Relaxed structures: CdS

A uniaxial stress strained CdS along [1-100]. Positive strain is tensile. The atoms and the rest of the lattice relaxed, so that the only stress is the imposed one.

CdS (P63mc), relaxed in HISS+SOC (our DFT code):
{"group": "P6_3mc", "cell": {"a": 4.144, "c": 6.736}, "sites": [["Cd", "2b", "1/3", "2/3", 0.9991], ["S", "2b", "1/3", "2/3", 0.3759]]}

CdS (P63mc), -0.75% uniaxial strain along [1-100], relaxed in HSE06 (our DFT code):
{"group": "Cmc2_1", "cell": {"a": 4.184, "b": 7.168, "c": 6.786}, "sites": [["Cd", "4a", 0, 0.3333, 0.0006], ["S", "4a", 0, 0.3317, 0.6244]]}

CdS (P63mc), -0.75% uniaxial strain along [1-100], relaxed in PBEsol (GPAW):
{"group": "Cmc2_1", "cell": {"a": 4.133, "b": 7.08, "c": 6.715}, "sites": [["Cd", "4a", 0, 0.3334, 0.0003], ["S", "4a", 0, 0.3315, 0.6247]]}

CdS (P63mc), -0.75% uniaxial strain along [1-100], relaxed in r2SCAN (our DFT code):
{"group": "Cmc2_1", "cell": {"a": 4.18, "b": 7.158, "c": 6.777}, "sites": [["Cd", "4a", 0, 0.3334, 0.0005], ["S", "4a", 0, 0.3315, 0.6245]]}

CdS (P63mc), -0.75% uniaxial strain along [1-100], relaxed in optB86b-vdW (VASP):
{"group": "Cmc2_1", "cell": {"a": 4.177, "b": 7.153, "c": 6.799}, "sites": [["Cd", "4a", 0, 0.3335, 0], ["S", "4a", 0, 0.3314, 0.625]]}

CdS (P63mc), -0.75% uniaxial strain along [1-100], relaxed in OFR2 (VASP):
{"group": "Cmc2_1", "cell": {"a": 4.153, "b": 7.113, "c": 6.746}, "sites": [["Cd", "4a", 0, 0.3333, 0.0003], ["S", "4a", 0, 0.3315, 0.6247]]}

CdS (P63mc), -0.75% uniaxial strain along [1-100], relaxed in HISS+SOC (our DFT code):
{"group": "Cmc2_1", "cell": {"a": 4.159, "b": 7.125, "c": 6.748}, "sites": [["Cd", "4a", 0, 0.3332, 0.0005], ["S", "4a", 0, 0.3318, 0.6245]]}

CdS (P63mc), -0.75% uniaxial strain along [1-100], relaxed in LDA (SIESTA):
{"group": "Cmc2_1", "cell": {"a": 4.103, "b": 7.028, "c": 6.665}, "sites": [["Cd", "4a", 0, 0.3337, 0.0002], ["S", "4a", 0, 0.3313, 0.6248]]}

CdS (P63mc), -1.5% uniaxial strain along [1-100], relaxed in HSE06 (our DFT code):
{"group": "Cmc2_1", "cell": {"a": 4.199, "b": 7.114, "c": 6.797}, "sites": [["Cd", "4a", 0, 0.3333, 0.0002], ["S", "4a", 0, 0.33, 0.6248]]}

CdS (P63mc), -1.5% uniaxial strain along [1-100], relaxed in PBEsol (GPAW):
{"group": "Cmc2_1", "cell": {"a": 4.149, "b": 7.026, "c": 6.726}, "sites": [["Cd", "4a", 0, 0.3335, 0.9999], ["S", "4a", 0, 0.3296, 0.6251]]}

CdS (P63mc), -1.5% uniaxial strain along [1-100], relaxed in optB86b-vdW (VASP):
{"group": "Cmc2_1", "cell": {"a": 4.194, "b": 7.099, "c": 6.81}, "sites": [["Cd", "4a", 0, 0.3337, 0.9996], ["S", "4a", 0, 0.3294, 0.6254]]}

CdS (P63mc), -1.5% uniaxial strain along [1-100], relaxed in OFR2 (VASP):
{"group": "Cmc2_1", "cell": {"a": 4.169, "b": 7.059, "c": 6.757}, "sites": [["Cd", "4a", 0, 0.3337, 0.9999], ["S", "4a", 0, 0.3294, 0.6251]]}

CdS (P63mc), -1.5% uniaxial strain along [1-100], relaxed in HISS+SOC (our DFT code):
{"group": "Cmc2_1", "cell": {"a": 4.174, "b": 7.071, "c": 6.759}, "sites": [["Cd", "4a", 0, 0.3331, 0.0001], ["S", "4a", 0, 0.3301, 0.6249]]}

CdS (P63mc), -1.5% uniaxial strain along [1-100], relaxed in LDA (SIESTA):
{"group": "Cmc2_1", "cell": {"a": 4.119, "b": 6.975, "c": 6.677}, "sites": [["Cd", "4a", 0, 0.3341, 0.9998], ["S", "4a", 0, 0.329, 0.6252]]}

CdS (P63mc), -2.25% uniaxial strain along [1-100], relaxed in HSE06 (our DFT code):
{"group": "Cmc2_1", "cell": {"a": 4.214, "b": 7.059, "c": 6.808}, "sites": [["Cd", "4a", 0, 0.3333, 0.9998], ["S", "4a", 0, 0.3282, 0.6252]]}

CdS (P63mc), -2.25% uniaxial strain along [1-100], relaxed in PBEsol (GPAW):
{"group": "Cmc2_1", "cell": {"a": 4.165, "b": 6.973, "c": 6.736}, "sites": [["Cd", "4a", 0, 0.3337, 0.9994], ["S", "4a", 0, 0.3277, 0.6256]]}

CdS (P63mc), -2.25% uniaxial strain along [1-100], relaxed in r2SCAN (our DFT code):
{"group": "Cmc2_1", "cell": {"a": 4.212, "b": 7.05, "c": 6.799}, "sites": [["Cd", "4a", 0, 0.3336, 0.9997], ["S", "4a", 0, 0.3276, 0.6253]]}

CdS (P63mc), -2.25% uniaxial strain along [1-100], relaxed in optB86b-vdW (VASP):
{"group": "Cmc2_1", "cell": {"a": 4.211, "b": 7.045, "c": 6.82}, "sites": [["Cd", "4a", 0, 0.3339, 0.9992], ["S", "4a", 0, 0.3272, 0.6258]]}

CdS (P63mc), -2.25% uniaxial strain along [1-100], relaxed in OFR2 (VASP):
{"group": "Cmc2_1", "cell": {"a": 4.186, "b": 7.005, "c": 6.767}, "sites": [["Cd", "4a", 0, 0.3343, 0.9994], ["S", "4a", 0, 0.3269, 0.6256]]}

CdS (P63mc), -2.25% uniaxial strain along [1-100], relaxed in HISS+SOC (our DFT code):
{"group": "Cmc2_1", "cell": {"a": 4.189, "b": 7.017, "c": 6.77}, "sites": [["Cd", "4a", 0, 0.3331, 0.9997], ["S", "4a", 0, 0.3284, 0.6253]]}

CdS (P63mc), -2.25% uniaxial strain along [1-100], relaxed in LDA (SIESTA):
{"group": "Cmc2_1", "cell": {"a": 4.135, "b": 6.922, "c": 6.689}, "sites": [["Cd", "4a", 0, 0.3346, 0.9993], ["S", "4a", 0, 0.3267, 0.6257]]}

CdS (P63mc), -2.25% uniaxial strain along [1-100], other dimensions held, relaxed in HSE06 (our DFT code):
{"group": "Cmc2_1", "cell": {"a": 4.17, "b": 7.059, "c": 6.774}, "sites": [["Cd", "4a", 0, 0.3333, 0.9997], ["S", "4a", 0, 0.3298, 0.6253]]}

CdS (P63mc), -2.25% uniaxial strain along [1-100], other dimensions held, relaxed in PBEsol (GPAW):
{"group": "Cmc2_1", "cell": {"a": 4.118, "b": 6.973, "c": 6.703}, "sites": [["Cd", "4a", 0, 0.3337, 0.9993], ["S", "4a", 0, 0.3293, 0.6257]]}

CdS (P63mc), -2.25% uniaxial strain along [1-100], other dimensions held, relaxed in r2SCAN (our DFT code):
{"group": "Cmc2_1", "cell": {"a": 4.164, "b": 7.05, "c": 6.766}, "sites": [["Cd", "4a", 0, 0.3336, 0.9996], ["S", "4a", 0, 0.3294, 0.6254]]}

CdS (P63mc), -2.25% uniaxial strain along [1-100], other dimensions held, relaxed in optB86b-vdW (VASP):
{"group": "Cmc2_1", "cell": {"a": 4.161, "b": 7.045, "c": 6.787}, "sites": [["Cd", "4a", 0, 0.3339, 0.999], ["S", "4a", 0, 0.3291, 0.626]]}

CdS (P63mc), -2.25% uniaxial strain along [1-100], other dimensions held, relaxed in OFR2 (VASP):
{"group": "Cmc2_1", "cell": {"a": 4.138, "b": 7.005, "c": 6.734}, "sites": [["Cd", "4a", 0, 0.3343, 0.9993], ["S", "4a", 0, 0.3288, 0.6257]]}

CdS (P63mc), -2.25% uniaxial strain along [1-100], other dimensions held, relaxed in HISS+SOC (our DFT code):
{"group": "Cmc2_1", "cell": {"a": 4.145, "b": 7.017, "c": 6.735}, "sites": [["Cd", "4a", 0, 0.3332, 0.9996], ["S", "4a", 0, 0.3299, 0.6254]]}

CdS (P63mc), -2.25% uniaxial strain along [1-100], other dimensions held, relaxed in LDA (SIESTA):
{"group": "Cmc2_1", "cell": {"a": 4.088, "b": 6.922, "c": 6.652}, "sites": [["Cd", "4a", 0, 0.3346, 0.9993], ["S", "4a", 0, 0.3285, 0.6257]]}
